Relaxed structures: MgCr3VS8

In MgCr3VS8, one Cr atom in 6 was replaced by Ti, Sn or Pb. All runs used one cell of 26 atoms, in which the atoms and the lattice relaxed.

Ti substituting for Cr in MgCr3VS8 (R3m), 1 in 6, spin-polarized, relaxed in r2SCAN (VASP):
26
Lattice="3.5654 6.1755 0 3.5105 -6.1438 -0.0154 0.0056 -4.1203 -11.2896" pbc="T T T"
Mg 3.573 2.054 -11.272
S 1.974 -2.962 -10.585
S 5.11 -2.95 -10.579
S 3.552 -0.228 -10.585
S 3.53 -6.155 -10.513
Cr 3.548 -4.162 -9.212
Cr 1.737 -1.003 -9.202
Cr 5.379 -0.991 -9.212
S 3.56 -2.055 -7.996
S 3.542 -8.134 -7.835
S 1.828 -5.172 -7.837
S 5.25 -5.176 -7.835
V 3.53 -6.155 -6.805
Mg 3.591 -2.073 -5.627
S 3.552 -4.365 -4.99
S 1.591 -0.919 -4.956
S 5.557 -0.894 -4.99
S 3.514 2.088 -4.95
Cr 1.836 1.014 -3.563
Ti 5.115 1.164 -3.561
Cr 3.605 4.079 -3.563
S 3.546 -6.164 -2.375
S 1.725 -3.119 -2.174
S 5.339 -3.082 -2.233
S 3.564 0.066 -2.174
V 3.454 2.123 -1.04

Ti substituting for Cr in MgCr3VS8 (R3m), 1 in 6, spin-polarized, relaxed in PBEsol (VASP):
26
Lattice="3.5168 6.0913 0 3.4517 -6.0537 -0.0305 0.0266 -4.0762 -11.0589" pbc="T T T"
Mg 3.545 2.014 -11.003
S 1.99 -2.904 -10.375
S 5.022 -2.899 -10.367
S 3.51 -0.271 -10.375
S 3.482 -6.071 -10.329
Cr 3.504 -4.126 -9.014
Cr 1.711 -0.988 -8.999
Cr 5.326 -0.972 -9.014
S 3.522 -2.033 -7.834
S 3.503 -8.069 -7.718
S 1.776 -5.086 -7.714
S 5.222 -5.09 -7.718
V 3.493 -6.078 -6.692
Mg 3.557 -2.054 -5.468
S 3.512 -4.34 -4.894
S 5.515 -0.872 -4.894
S 3.436 2.077 -4.896
S 1.56 -0.901 -4.843
Cr 1.849 1.004 -3.467
Ti 5.022 1.162 -3.495
Cr 3.572 3.988 -3.467
S 3.504 -6.084 -2.345
S 5.226 -3.017 -2.248
S 1.732 -3.039 -2.111
S 3.498 0.019 -2.111
V 3.427 2.082 -1.078

Sn substituting for Cr in MgCr3VS8 (R3m), 1 in 6, spin-polarized, relaxed in r2SCAN (VASP):
26
Lattice="3.5561 6.1593 0 3.6293 -6.2016 -0.0541 0.1087 -4.169 -11.3735" pbc="T T T"
Mg 7.231 -4.175 -11.367
S 5.241 -3.026 -10.681
S 3.7 -6.242 -10.599
S 2.066 -3.03 -10.638
S 3.657 -0.274 -10.638
Cr 3.688 -4.242 -9.304
Cr 1.824 -1.053 -9.271
Cr 5.517 -1.073 -9.304
S 3.673 -2.121 -8.088
S 3.72 -8.228 -7.949
S 2.007 -5.265 -7.898
S 5.43 -5.267 -7.949
V 3.735 -6.263 -6.915
Mg 3.636 -2.099 -5.721
S 3.781 -4.415 -5.131
S 5.714 -1.067 -5.131
S 1.654 -0.955 -4.991
S 3.536 2.065 -4.981
Cr 1.898 1.006 -3.597
Sn 5.376 1.002 -3.648
Cr 3.634 4.013 -3.597
S 3.75 -6.271 -2.386
S 5.449 -3.146 -2.312
S 1.713 -3.109 -2.157
S 3.549 0.071 -2.157
V 3.413 2.136 -1.017

Sn substituting for Cr in MgCr3VS8 (R3m), 1 in 6, spin-polarized, relaxed in PBEsol (VASP):
26
Lattice="3.4954 6.0542 0 3.6264 -6.1298 -0.0833 0.1753 -4.1373 -11.147" pbc="T T T"
Mg 7.198 -4.156 -11.114
S 5.201 -3.003 -10.487
S 3.728 -6.188 -10.423
S 2.123 -3.005 -10.428
S 3.664 -0.336 -10.428
Cr 3.706 -4.235 -9.115
Cr 1.833 -1.058 -9.075
Cr 5.52 -1.093 -9.115
S 3.758 -8.192 -7.864
S 5.478 -5.213 -7.864
S 3.678 -2.123 -7.939
S 2.026 -5.206 -7.774
V 3.775 -6.216 -6.822
Mg 3.62 -2.09 -5.573
S 3.853 -4.409 -5.084
S 5.745 -1.132 -5.084
S 1.641 -0.947 -4.877
S 3.496 2.018 -4.896
Sn 5.367 0.937 -3.602
Cr 1.912 0.987 -3.499
Cr 3.596 3.905 -3.499
S 3.801 -6.23 -2.347
S 5.388 -3.111 -2.346
S 1.727 -3.043 -2.104
S 3.499 0.026 -2.104
V 3.376 2.087 -1.036

Pb substituting for Cr in MgCr3VS8 (R3m), 1 in 6, spin-polarized, relaxed in r2SCAN (VASP):
26
Lattice="3.5485 6.1462 0 3.7055 -6.2369 -0.0874 0.1889 -4.2066 -11.4133" pbc="T T T"
Mg 7.36 -4.249 -11.42
S 3.825 -6.306 -10.653
S 2.151 -3.072 -10.67
S 5.351 -3.09 -10.749
S 3.736 -0.326 -10.67
Cr 3.801 -4.299 -9.361
Cr 5.623 -1.142 -9.361
Cr 1.896 -1.095 -9.307
S 3.763 -2.172 -8.143
S 3.857 -8.295 -8.031
S 5.564 -5.339 -8.031
S 2.136 -5.331 -7.943
V 3.873 -6.333 -6.977
Mg 3.715 -2.145 -5.773
S 3.963 -4.471 -5.239
S 5.853 -1.197 -5.239
S 1.727 -0.997 -4.995
S 3.506 2.073 -5.008
Pb 5.447 0.953 -3.678
Cr 1.918 0.994 -3.611
Cr 3.646 3.988 -3.611
S 3.904 -6.351 -2.4
S 5.516 -3.185 -2.372
S 1.676 -3.051 -2.09
S 3.48 0.074 -2.09
V 3.403 2.133 -1.036

Pb substituting for Cr in MgCr3VS8 (R3m), 1 in 6, spin-polarized, relaxed in PBEsol (VASP):
26
Lattice="3.4775 6.0232 0 3.7509 -6.181 -0.1268 0.2928 -4.1845 -11.139" pbc="T T T"
Mg 7.391 -4.267 -11.13
S 5.364 -3.097 -10.523
S 3.912 -6.274 -10.445
S 2.248 -3.061 -10.425
S 3.775 -0.416 -10.425
Cr 3.867 -4.31 -9.142
Cr 5.666 -1.194 -9.142
Cr 1.919 -1.108 -9.07
S 3.797 -2.192 -7.963
S 3.956 -8.282 -7.937
S 5.673 -5.309 -7.937
S 2.211 -5.292 -7.789
V 3.969 -6.307 -6.861
Mg 3.724 -2.15 -5.595
S 4.103 -4.48 -5.195
S 5.931 -1.313 -5.195
S 1.735 -1.002 -4.851
S 3.472 2.011 -4.871
Pb 5.491 0.845 -3.654
Cr 1.927 0.972 -3.498
Cr 3.6 3.868 -3.498
S 4.031 -6.343 -2.363
S 5.524 -3.189 -2.374
S 1.707 -2.996 -2
S 3.448 0.02 -2
V 3.416 2.043 -1.087
